Magnetic moments of Mn2VCr3O8 (C2/m)

The starting structure is that of V2AlO4 (R-3m), with Al replaced by Mn, and the V on one of its sites replaced by Cr.

Method
VASP relaxed the atoms and the lattice in PBE+U, with PBE PAW potentials (O, V_pv, Cr_pv, Mn_pv), a 520 eV cutoff, Gaussian smearing of 0.05 eV, U = 3.25 eV on V d, U = 3.7 eV on Cr d, U = 3.9 eV on Mn d and 5×5×5 k-points along the computed cell's own vectors. r2SCAN was run once at that geometry, with no U, from the same starting spins. Its potential for Cr has the 3p shell in the core. The spins are collinear and spin–orbit coupling is left out, so no moment has an orbital part. An atom's moment is the part within a sphere round it, so the atoms' moments needn't add up to the cell's. In a test, such moments on V to Ni lay typically 0.2 to 0.4 μB from measured ordered moments. In a test, a search of spin orders like the one below ended with antiparallel spins for three in four known antiferromagnets, and with parallel ones for seven in eight ferromagnets.

Computing times, on virtual CPUs of a shared server
Method | k-points | Work | Runs | Total CPU time
PBE+U (VASP) | 5×5×5 | 1 cell of 14 atoms, relaxed | 6 | 2.1 h
r2SCAN (VASP) | 5×5×5 | 1 cell of 14 atoms, fixed geometry | 1 | 50 min
A total includes any relaxation, mostly from another method's geometry, and further runs for band edges, spin states, other properties or references, whose cells and meshes can differ.

The relaxed crystal lies within 0.1 Å of the higher symmetry R-3m. In a test of crystals so near a higher symmetry, about one in twenty had stopped over 1 meV per atom short of its minimum. The PBE+U formation energy is against the pure elements, each relaxed by the same method but with no U on V, Cr or Mn. It includes the fitted corrections of Wang et al. (2021) that the Materials Project uses: −0.687 eV for each O, −1.700 eV for each V, −1.999 eV for each Cr and −1.668 eV for each Mn. In a test on known compounds, such values lay typically 0.05 eV per atom from measured enthalpies, and over 0.18 in one case of ten. It doesn't show whether the crystal is stable against other compounds.

Results
Property | Method and value
Net spin moment of the 14-atom cell | PBE+U gives 1.00 μB, r2SCAN gives 1.00 μB
Formation energy | PBE+U gives −2.352 eV/atom
Volume | PBE+U gives 11.42 Å³ per atom

In PBE+U the state given has antiparallel spins that don't cancel, and a gap at the computed k-points. Its spins started with sizes of 3 μB on V, 4 μB on Cr and 5 μB on Mn. The crystal was first relaxed from a start with parallel spins, and two other patterns of signs were then tried at that geometry. The lower lay 102 meV per atom of Cr, Mn or V below the first state, so it was relaxed in its turn and is the one given. The first had parallel spins, with a net moment of 21.00 μB for this cell. An order that wasn't tried may lie lower. The relaxation kept the symmetry of the atoms and their starting spins. Any distortions of under 0.02 Å were then averaged out. The crystal started in the space group R-3m and ended in C2/m. That change may belong to this one state at 0 K, and need not be seen in a sample.

Structure
The crystal is monoclinic (C2/m). Its 14-atom cell in POSCAR format:
Mn2VCr3O8
1.0
3.0375 1.7698 4.9776
-3.0443 1.7576 4.986
-0.0139 -3.5155 4.9776
O V Cr Mn
8 1 3 2
Direct
0.2094 0.7616 0.7639
0.2361 0.2384 0.7906
0.2399 0.7901 0.2399
0.237 0.2349 0.237
0.7639 0.7616 0.2094
0.7906 0.2384 0.2361
0.7601 0.2099 0.7601
0.763 0.7651 0.763
0 0 0
0 0.5 0
0.5 0 0
0 0 0.5
0.6245 0.625 0.6245
0.3755 0.375 0.3755

Spin moments in μB, in the same order of atoms:
PBE+U: −0.01 0.01 −0.01 0.00 −0.01 0.01 −0.03 −0.02 −1.87 −2.93 2.94 2.94 −4.57 4.57
r2SCAN: −0.01 0.03 0.03 0.02 −0.01 0.03 −0.01 −0.02 −1.84 −2.88 2.86 2.86 −4.44 4.44